Crystal record: Ga3B5N6As2 (Pmm2)

This crystal was built from Al3B5N6As2 (Pmm2; itself made from BN by substitution) by replacing Al by Ga.

Method
The geometry is from rev-vdW-DF2 (VASP, 520 eV cutoff) under symmetry constraints. Values from r2SCAN+D3(BJ) (VASP) follow a separate relaxation.

Computing times, on virtual CPUs of a shared Intel Xeon server
Method | k-points | One run
rev-vdW-DF2 (VASP) | 11×5×3 | 4.4 min on 8 CPUs
r2SCAN+D3(BJ) (VASP) | 11×5×3 | 2.6 min on 8 CPUs
MS-B86bl (VASP) | 11×5×3 | 6.8 min on 2 CPUs
One run is the wall time to compute the 16-atom cell from scratch, at fixed geometry with those k-points, plus any analysis of its bands, orbitals and charges, which differs between methods.

A machine-learned potential finds that this structure, once disturbed, distorts and gains at least 253 meV per atom. The density of states is a broadened average over interpolated bands, and can be 20% or more from the value at the Fermi level itself.

Structure
The crystal is orthorhombic (Pmm2). Its primitive cell in POSCAR format:
Ga3B5N6As2
1.0
2.8682 0 0
0 6.3871 0
0 0 11.8445
B N Ga As
5 6 3 2
Direct
0.5 0.5 0.9551
0 0.5 0.7755
0.5 0.5 0.5964
0 0 0.2141
0 0.5 0.1307
0 0.5 0.8983
0.5 0 0.8528
0.5 0.5 0.7181
0 0 0.609
0.5 0.5 0.0797
0 0 0.0961
0.5 0 0.0038
0 0 0.7605
0.5 0 0.517
0 0.5 0.4736
0.5 0 0.3194

Properties
Formation energy (eV/atom): rev-vdW-DF2 gives −0.015, r2SCAN+D3(BJ) gives −0.060
Volume per atom (Å³): rev-vdW-DF2 gives 13.56, r2SCAN+D3(BJ) gives 13.57
Density of states within 0.4 eV of E_F (states/eV per atom): rev-vdW-DF2 gives 0.22, r2SCAN+D3(BJ) gives 0.20

It has no band gap in rev-vdW-DF2, and the states at the Fermi level are mainly B p and As p. The hybrid HSE06+D3(BJ) in the program VASP has no result, as it failed a test of convergence.